Relaxed structures: TiIr3

Films of TiIr3 were cut with (0001), (10-10) or (10-11) faces. Each has the bulk's composition, and bare surfaces. Indices refer to the conventional cell of the ordered crystal (P63/mmc). On the hexagonal axes of the simpler crystal in which Ti and Ir aren't told apart, (0001) is of the type {0001}, (10-10) is of the type {10-10} and (10-11) is of the type {10-12}. The in-plane lattice was held at the bulk's, and all atoms relaxed.

TiIr3 (P63/mmc), relaxed in PBEsol:
{"group": "P6_3/mmc", "cell": {"a": 5.458, "c": 4.379}, "sites": [["Ir", "6h", 0.166, 0.3321, 0.75], ["Ti", "2c", "1/3", "2/3", 0.25]]}

TiIr3 (P63/mmc), relaxed in r2SCAN+SOC:
{"group": "P6_3/mmc", "cell": {"a": 5.483, "c": 4.401}, "sites": [["Ir", "6h", 0.1659, 0.3318, 0.75], ["Ti", "2c", "1/3", "2/3", 0.25]]}

The (0001) surface of TiIr3 (P63/mmc), 8.8 Å film, relaxed in r2SCAN:
16
Lattice="5.4855 0 0 -2.7428 4.7506 0 0 0 19.5678" pbc="T T F"
Ir 1.385 0.8 6.533
Ir 4.1 0.8 6.533
Ir 2.743 3.151 6.533
Ti 0 3.167 6.628
Ir 0 1.574 8.686
Ti 2.743 1.584 8.677
Ir -1.38 3.964 8.686
Ir 1.38 3.964 8.686
Ir 1.363 0.787 10.882
Ir 4.123 0.787 10.882
Ti 0 3.167 10.891
Ir 2.743 3.177 10.882
Ti 2.743 1.584 12.94
Ir 0 1.599 13.035
Ir -1.358 3.951 13.035
Ir 1.358 3.951 13.035

The (0001) surface of TiIr3 (P63/mmc), 8.8 Å film, relaxed in PBEsol:
16
Lattice="5.4584 0 0 -2.7292 4.7271 0 0 0 19.5678" pbc="T T F"
Ir 1.379 0.796 6.547
Ir 4.079 0.796 6.547
Ir 2.729 3.135 6.547
Ti 0 3.151 6.627
Ir 0 1.567 8.691
Ti 2.729 1.576 8.682
Ir -1.372 3.944 8.691
Ir 1.372 3.944 8.691
Ir 1.357 0.783 10.876
Ir 4.101 0.783 10.876
Ti 0 3.151 10.886
Ir 2.729 3.16 10.876
Ti 2.729 1.576 12.941
Ir 0 1.592 13.021
Ir -1.35 3.931 13.021
Ir 1.35 3.931 13.021

The (0001) surface of TiIr3 (P63/mmc), 8.8 Å film, relaxed in r2SCAN+SOC:
16
Lattice="5.4831 0 0 -2.7416 4.7485 0 0 0 19.5678" pbc="T T F"
Ir 1.387 0.801 6.528
Ir 4.096 0.801 6.528
Ir 2.742 3.147 6.528
Ti 0 3.166 6.616
Ir 0 1.572 8.684
Ti 2.742 1.583 8.676
Ir -1.38 3.962 8.684
Ir 1.38 3.962 8.684
Ir 1.362 0.786 10.883
Ir 4.121 0.786 10.883
Ti 0 3.166 10.892
Ir 2.742 3.176 10.883
Ir 0 1.602 13.04
Ti 2.742 1.583 12.952
Ir -1.354 3.948 13.04
Ir 1.354 3.948 13.04

The (10-10) surface of TiIr3 (P63/mmc), 9.5 Å film, relaxed in r2SCAN:
16
Lattice="5.4855 0 0 0 4.398 0 0 0 20.8786" pbc="T T F"
Ti 0 1.099 6.617
Ir 2.743 1.099 6.621
Ir 1.349 3.298 7.26
Ir 4.137 3.298 7.26
Ir 1.35 1.099 8.87
Ir 4.136 1.099 8.87
Ti 0 3.298 9.596
Ir 2.743 3.298 9.636
Ir 0 1.099 11.243
Ti 2.743 1.099 11.283
Ir 1.393 3.298 12.008
Ir 4.092 3.298 12.008
Ir 1.394 1.099 13.618
Ir 4.092 1.099 13.618
Ir 0 3.298 14.257
Ti 2.743 3.298 14.261

The (10-10) surface of TiIr3 (P63/mmc), 9.5 Å film, relaxed in PBEsol:
16
Lattice="5.4584 0 0 0 4.3786 0 0 0 20.8786" pbc="T T F"
Ti 0 1.095 6.621
Ir 2.729 1.095 6.631
Ir 1.342 3.284 7.276
Ir 4.116 3.284 7.276
Ir 1.345 1.095 8.877
Ir 4.113 1.095 8.877
Ti 0 3.284 9.606
Ir 2.729 3.284 9.643
Ir 0 1.095 11.235
Ti 2.729 1.095 11.272
Ir 1.384 3.284 12.001
Ir 4.075 3.284 12.001
Ir 1.387 1.095 13.603
Ir 4.072 1.095 13.603
Ir 0 3.284 14.247
Ti 2.729 3.284 14.257

The (10-10) surface of TiIr3 (P63/mmc), 9.5 Å film, relaxed in r2SCAN+SOC:
16
Lattice="5.4831 0 0 0 4.4006 0 0 0 20.8786" pbc="T T F"
Ti 0 1.1 6.616
Ir 2.742 1.1 6.613
Ir 1.355 3.3 7.261
Ir 4.129 3.3 7.261
Ir 1.352 1.1 8.87
Ir 4.131 1.1 8.87
Ti 0 3.3 9.594
Ir 2.742 3.3 9.639
Ir 0 1.1 11.24
Ti 2.742 1.1 11.284
Ir 1.389 3.3 12.009
Ir 4.094 3.3 12.009
Ir 1.387 1.1 13.618
Ir 4.096 1.1 13.618
Ir 0 3.3 14.266
Ti 2.742 3.3 14.263

The (10-11) surface of TiIr3 (P63/mmc), 9.6 Å film, relaxed in r2SCAN:
24
Lattice="5.4855 0 0 -2.7428 6.4738 0 0 0 22.0974" pbc="T T F"
Ir -1.337 5.147 6.593
Ir 1.337 5.147 6.593
Ir 2.743 3.141 7.604
Ti 0 3.021 7.674
Ir 0 0.403 8.036
Ti 2.743 0.395 8.129
Ir -1.384 4.815 9.176
Ir 1.384 4.815 9.176
Ir 1.383 2.156 9.691
Ir 4.102 2.156 9.691
Ti 0 0.098 10.782
Ir 2.743 0.075 10.775
Ti 0 3.882 11.315
Ir 2.743 3.905 11.323
Ir 1.383 1.824 12.407
Ir 4.102 1.824 12.407
Ir -1.358 5.638 12.921
Ir 1.358 5.638 12.921
Ti 2.743 3.584 13.968
Ir 0 3.576 14.061
Ti 0 0.958 14.424
Ir 2.743 0.838 14.493
Ir -1.406 5.306 15.504
Ir 1.406 5.306 15.504

The (10-11) surface of TiIr3 (P63/mmc), 9.6 Å film, relaxed in PBEsol:
24
Lattice="5.4584 0 0 -2.7292 6.4434 0 0 0 22.0974" pbc="T T F"
Ir -1.328 5.121 6.615
Ir 1.328 5.121 6.615
Ir 2.729 3.119 7.619
Ti 0 3.009 7.678
Ir 0 0.401 8.055
Ti 2.729 0.394 8.136
Ir -1.374 4.793 9.185
Ir 1.374 4.793 9.185
Ir 1.375 2.144 9.698
Ir 4.083 2.144 9.698
Ti 0 0.097 10.781
Ir 2.729 0.072 10.779
Ti 0 3.863 11.316
Ir 2.729 3.889 11.318
Ir 1.375 1.817 12.4
Ir 4.083 1.817 12.4
Ir -1.355 5.611 12.912
Ir 1.355 5.611 12.912
Ir 0 3.56 14.043
Ti 2.729 3.566 13.961
Ti 0 0.951 14.419
Ir 2.729 0.841 14.478
Ir -1.401 5.284 15.482
Ir 1.401 5.284 15.482

The (10-11) surface of TiIr3 (P63/mmc), 9.6 Å film, relaxed in r2SCAN+SOC:
24
Lattice="5.4831 0 0 -2.7416 6.4741 0 0 0 22.0974" pbc="T T F"
Ir -1.336 5.147 6.596
Ir 1.336 5.147 6.596
Ir 2.742 3.142 7.596
Ti 0 3.014 7.669
Ir 0 0.402 8.036
Ti 2.742 0.406 8.132
Ir -1.382 4.817 9.177
Ir 1.382 4.817 9.177
Ir 1.383 2.158 9.69
Ir 4.1 2.158 9.69
Ti 0 0.099 10.781
Ir 2.742 0.077 10.775
Ti 0 3.88 11.316
Ir 2.742 3.903 11.322
Ir 1.383 1.822 12.407
Ir 4.1 1.822 12.407
Ir -1.36 5.637 12.921
Ir 1.36 5.637 12.921
Ti 2.742 3.574 13.966
Ir 0 3.578 14.061
Ti 0 0.966 14.429
Ir 2.742 0.838 14.502
Ir -1.406 5.306 15.501
Ir 1.406 5.306 15.501
